Relaxed structures: CdHgZn2S4

Biaxial strain was applied to CdHgZn2S4 in the (0001) plane. Positive strain is tensile. Indices refer to the conventional cell of the ordered crystal (P3m1). The atoms and the rest of the lattice relaxed, so that the only stress is the imposed one.

CdHgZn2S4 (P3m1), -1% biaxial strain in the (0001) plane, relaxed in PBE (VASP):
{"group": "P3m1", "cell": {"a": 3.975, "c": 13.42}, "sites": [["Cd", "1a", 0, 0, 0.4929], ["Hg", "1b", "1/3", "2/3", 0.7657], ["S", "1a", 0, 0, 0.1861], ["S", "1a", 0, 0, 0.6822], ["S", "1b", "1/3", "2/3", 0.4157], ["S", "1b", "1/3", "2/3", 0.9557], ["Zn", "1a", 0, 0, 0.0106], ["Zn", "1b", "1/3", "2/3", 0.241]]}

CdHgZn2S4 (P3m1), -2% biaxial strain in the (0001) plane, relaxed in PBE (VASP):
{"group": "P3m1", "cell": {"a": 3.935, "c": 13.513}, "sites": [["Cd", "1a", 0, 0, 0.4939], ["Hg", "1b", "1/3", "2/3", 0.7672], ["S", "1a", 0, 0, 0.1853], ["S", "1a", 0, 0, 0.6814], ["S", "1b", "1/3", "2/3", 0.4146], ["S", "1b", "1/3", "2/3", 0.9552], ["Zn", "1a", 0, 0, 0.0112], ["Zn", "1b", "1/3", "2/3", 0.2413]]}

CdHgZn2S4 (P3m1), -3% biaxial strain in the (0001) plane, relaxed in PBE (VASP):
{"group": "P3m1", "cell": {"a": 3.894, "c": 13.608}, "sites": [["Cd", "1a", 0, 0, 0.4948], ["Hg", "1b", "1/3", "2/3", 0.7685], ["S", "1a", 0, 0, 0.1844], ["S", "1a", 0, 0, 0.6805], ["S", "1b", "1/3", "2/3", 0.4134], ["S", "1b", "1/3", "2/3", 0.9545], ["Zn", "1a", 0, 0, 0.0119], ["Zn", "1b", "1/3", "2/3", 0.2419]]}

CdHgZn2S4 (P3m1), -3% biaxial strain in the (0001) plane, other dimensions held, relaxed in PBE (VASP):
{"group": "P3m1", "cell": {"a": 3.894, "c": 13.328}, "sites": [["Cd", "1a", 0, 0, 0.494], ["Hg", "1b", "1/3", "2/3", 0.7678], ["S", "1a", 0, 0, 0.1854], ["S", "1a", 0, 0, 0.6813], ["S", "1b", "1/3", "2/3", 0.4141], ["S", "1b", "1/3", "2/3", 0.9557], ["Zn", "1a", 0, 0, 0.011], ["Zn", "1b", "1/3", "2/3", 0.2408]]}
